Relaxed structures: Sc2AuIn

In Sc2AuIn, every In atom was replaced by Al or Tl. Each began in the structure of Sc2AuIn, and the atoms and the lattice relaxed within its symmetry.

Sc2AuIn (P4/mmm), relaxed in r2SCAN (our DFT code):
{"group": "P4/mmm", "cell": {"a": 3.417, "c": 7.18}, "sites": [["Au", "1c", 0.5, 0.5, 0], ["In", "1d", 0.5, 0.5, 0.5], ["Sc", "2g", 0, 0, 0.229]]}

Sc2AuIn (P4/mmm), relaxed in PBEsol (our DFT code):
{"group": "P4/mmm", "cell": {"a": 3.388, "c": 7.099}, "sites": [["Au", "1c", 0.5, 0.5, 0], ["In", "1d", 0.5, 0.5, 0.5], ["Sc", "2g", 0, 0, 0.2298]]}

Sc2AuIn (P4/mmm), relaxed in vdW-DF3-opt1 (Quantum ESPRESSO):
{"group": "P4/mmm", "cell": {"a": 3.388, "c": 7.104}, "sites": [["Au", "1c", 0.5, 0.5, 0], ["In", "1d", 0.5, 0.5, 0.5], ["Sc", "2g", 0, 0, 0.2305]]}

Sc2AuIn (P4/mmm), relaxed in r2SCAN+SOC (our DFT code):
{"group": "P4/mmm", "cell": {"a": 3.41, "c": 7.186}, "sites": [["Au", "1c", 0.5, 0.5, 0], ["In", "1d", 0.5, 0.5, 0.5], ["Sc", "2g", 0, 0, 0.2283]]}

Sc2AuIn (P4/mmm), relaxed in mBEEF (VASP):
{"group": "P4/mmm", "cell": {"a": 3.444, "c": 7.112}, "sites": [["Au", "1c", 0.5, 0.5, 0], ["In", "1d", 0.5, 0.5, 0.5], ["Sc", "2g", 0, 0, 0.2255]]}

Sc2AuIn (P4/mmm), relaxed in HSE06 (our DFT code):
{"group": "P4/mmm", "cell": {"a": 3.405, "c": 7.28}, "sites": [["Au", "1c", 0.5, 0.5, 0], ["In", "1d", 0.5, 0.5, 0.5], ["Sc", "2g", 0, 0, 0.2297]]}

Sc2AuIn (P4/mmm), relaxed in HISS+SOC (our DFT code):
{"group": "P4/mmm", "cell": {"a": 3.421, "c": 7.174}, "sites": [["Au", "1c", 0.5, 0.5, 0], ["In", "1d", 0.5, 0.5, 0.5], ["Sc", "2g", 0, 0, 0.2278]]}

Sc2AuIn (P4/mmm), relaxed in optB88-vdW (CP2K):
{"group": "P4/mmm", "cell": {"a": 3.426, "c": 7.183}, "sites": [["Au", "1c", 0.5, 0.5, 0], ["In", "1d", 0.5, 0.5, 0.5], ["Sc", "2g", 0, 0, 0.2289]]}

Sc2AuAl (P4/mmm), unstable to distortion according to a learned potential, relaxed in r2SCAN (our DFT code):
{"group": "P4/mmm", "cell": {"a": 3.357, "c": 6.937}, "sites": [["Al", "1d", 0.5, 0.5, 0.5], ["Au", "1c", 0.5, 0.5, 0], ["Sc", "2g", 0, 0, 0.2429]]}

Sc2AuAl (P4/mmm), unstable to distortion according to a learned potential, relaxed in PBEsol (our DFT code):
{"group": "P4/mmm", "cell": {"a": 3.346, "c": 6.809}, "sites": [["Al", "1d", 0.5, 0.5, 0.5], ["Au", "1c", 0.5, 0.5, 0], ["Sc", "2g", 0, 0, 0.2433]]}

Sc2AuAl (P4/mmm), unstable to distortion according to a learned potential, relaxed in vdW-DF3-opt1 (Quantum ESPRESSO):
{"group": "P4/mmm", "cell": {"a": 3.337, "c": 6.886}, "sites": [["Al", "1d", 0.5, 0.5, 0.5], ["Au", "1c", 0.5, 0.5, 0], ["Sc", "2g", 0, 0, 0.2427]]}

Sc2AuAl (P4/mmm), unstable to distortion according to a learned potential, relaxed in r2SCAN+SOC (our DFT code):
{"group": "P4/mmm", "cell": {"a": 3.366, "c": 6.873}, "sites": [["Al", "1d", 0.5, 0.5, 0.5], ["Au", "1c", 0.5, 0.5, 0], ["Sc", "2g", 0, 0, 0.2419]]}

Sc2AuAl (P4/mmm), unstable to distortion according to a learned potential, relaxed in mBEEF (VASP):
{"group": "P4/mmm", "cell": {"a": 3.372, "c": 6.839}, "sites": [["Al", "1d", 0.5, 0.5, 0.5], ["Au", "1c", 0.5, 0.5, 0], ["Sc", "2g", 0, 0, 0.2423]]}

Sc2AuAl (P4/mmm), unstable to distortion according to a learned potential, relaxed in HSE06 (our DFT code):
{"group": "P4/mmm", "cell": {"a": 3.314, "c": 7.134}, "sites": [["Al", "1d", 0.5, 0.5, 0.5], ["Au", "1c", 0.5, 0.5, 0], ["Sc", "2g", 0, 0, 0.2446]]}

Sc2AuAl (P4/mmm), unstable to distortion according to a learned potential, relaxed in HISS+SOC (our DFT code):
{"group": "P4/mmm", "cell": {"a": 3.312, "c": 7.107}, "sites": [["Al", "1d", 0.5, 0.5, 0.5], ["Au", "1c", 0.5, 0.5, 0], ["Sc", "2g", 0, 0, 0.2436]]}

Sc2AuTl (P4/mmm), relaxed in PBEsol (our DFT code):
{"group": "P4/mmm", "cell": {"a": 3.41, "c": 7.108}, "sites": [["Au", "1c", 0.5, 0.5, 0], ["Sc", "2g", 0, 0, 0.2284], ["Tl", "1d", 0.5, 0.5, 0.5]]}

Sc2AuTl (P4/mmm), relaxed in vdW-DF3-opt1 (Quantum ESPRESSO):
{"group": "P4/mmm", "cell": {"a": 3.412, "c": 7.115}, "sites": [["Au", "1c", 0.5, 0.5, 0], ["Sc", "2g", 0, 0, 0.2285], ["Tl", "1d", 0.5, 0.5, 0.5]]}

Sc2AuTl (P4/mmm), relaxed in r2SCAN+SOC (our DFT code):
{"group": "P4/mmm", "cell": {"a": 3.433, "c": 7.144}, "sites": [["Au", "1c", 0.5, 0.5, 0], ["Sc", "2g", 0, 0, 0.229], ["Tl", "1d", 0.5, 0.5, 0.5]]}

Sc2AuTl (P4/mmm), relaxed in mBEEF (VASP):
{"group": "P4/mmm", "cell": {"a": 3.461, "c": 7.109}, "sites": [["Au", "1c", 0.5, 0.5, 0], ["Sc", "2g", 0, 0, 0.2253], ["Tl", "1d", 0.5, 0.5, 0.5]]}

Sc2AuTl (P4/mmm), relaxed in HSE06 (our DFT code):
{"group": "P4/mmm", "cell": {"a": 3.483, "c": 7.055}, "sites": [["Au", "1c", 0.5, 0.5, 0], ["Sc", "2g", 0, 0, 0.2278], ["Tl", "1d", 0.5, 0.5, 0.5]]}

Sc2AuTl (P4/mmm), relaxed in HISS+SOC (our DFT code):
{"group": "P4/mmm", "cell": {"a": 3.466, "c": 7.036}, "sites": [["Au", "1c", 0.5, 0.5, 0], ["Sc", "2g", 0, 0, 0.2287], ["Tl", "1d", 0.5, 0.5, 0.5]]}

Sc2AuTl (P4/mmm), relaxed in optB88-vdW (CP2K):
{"group": "P4/mmm", "cell": {"a": 3.45, "c": 7.202}, "sites": [["Au", "1c", 0.5, 0.5, 0], ["Sc", "2g", 0, 0, 0.2266], ["Tl", "1d", 0.5, 0.5, 0.5]]}

Sc2AuAl (P4/mmm), held on the lattice of Sc2AuIn, relaxed in r2SCAN (our DFT code):
{"group": "P4/mmm", "cell": {"a": 3.417, "c": 7.181}, "sites": [["Al", "1d", 0.5, 0.5, 0.5], ["Au", "1c", 0.5, 0.5, 0], ["Sc", "2g", 0, 0, 0.2397]]}

Sc2AuAl (P4/mmm), held on the lattice of Sc2AuIn, relaxed in PBEsol (our DFT code):
{"group": "P4/mmm", "cell": {"a": 3.388, "c": 7.099}, "sites": [["Al", "1d", 0.5, 0.5, 0.5], ["Au", "1c", 0.5, 0.5, 0], ["Sc", "2g", 0, 0, 0.2401]]}

Sc2AuAl (P4/mmm), held on the lattice of Sc2AuIn, relaxed in vdW-DF3-opt1 (Quantum ESPRESSO):
{"group": "P4/mmm", "cell": {"a": 3.387, "c": 7.106}, "sites": [["Al", "1d", 0.5, 0.5, 0.5], ["Au", "1c", 0.5, 0.5, 0], ["Sc", "2g", 0, 0, 0.2397]]}

Sc2AuAl (P4/mmm), held on the lattice of Sc2AuIn, relaxed in r2SCAN+SOC (our DFT code):
{"group": "P4/mmm", "cell": {"a": 3.409, "c": 7.187}, "sites": [["Al", "1d", 0.5, 0.5, 0.5], ["Au", "1c", 0.5, 0.5, 0], ["Sc", "2g", 0, 0, 0.2385]]}

Sc2AuAl (P4/mmm), held on the lattice of Sc2AuIn, relaxed in HSE06 (our DFT code):
{"group": "P4/mmm", "cell": {"a": 3.405, "c": 7.284}, "sites": [["Al", "1d", 0.5, 0.5, 0.5], ["Au", "1c", 0.5, 0.5, 0], ["Sc", "2g", 0, 0, 0.242]]}

Sc2AuAl (P4/mmm), held on the lattice of Sc2AuIn, relaxed in HISS+SOC (our DFT code):
{"group": "P4/mmm", "cell": {"a": 3.423, "c": 7.167}, "sites": [["Al", "1d", 0.5, 0.5, 0.5], ["Au", "1c", 0.5, 0.5, 0], ["Sc", "2g", 0, 0, 0.2405]]}
